Relaxed structures: CaSe

In CaSe, every Ca atom was replaced by Mg, Sr or Ba. Each began in the structure of CaSe, and the atoms and the lattice relaxed within its symmetry.

MgSe (Fm-3m), relaxed in PBE+D3 (CP2K):
{"group": "Fm-3m", "cell": {"a": 5.511}, "sites": [["Mg", "4a", 0, 0, 0], ["Se", "4b", 0, 0, 0.5]]}

SrSe (Fm-3m), relaxed in PBE+D3 (CP2K):
{"group": "Fm-3m", "cell": {"a": 6.278}, "sites": [["Se", "4b", 0, 0, 0.5], ["Sr", "4a", 0, 0, 0]]}

BaSe (Fm-3m), relaxed in PBE+D3 (CP2K):
{"group": "Fm-3m", "cell": {"a": 6.658}, "sites": [["Ba", "4a", 0, 0, 0], ["Se", "4b", 0, 0, 0.5]]}

SrSe (Fm-3m), held on the lattice of CaSe, relaxed in PBE (GPAW):
{"group": "Fm-3m", "cell": {"a": 5.966}, "sites": [["Se", "4b", 0, 0, 0.5], ["Sr", "4a", 0, 0, 0]]}

SrSe (Fm-3m), held on the lattice of CaSe, relaxed in PBE+D3 (CP2K):
{"group": "Fm-3m", "cell": {"a": 5.932}, "sites": [["Se", "4b", 0, 0, 0.5], ["Sr", "4a", 0, 0, 0]]}
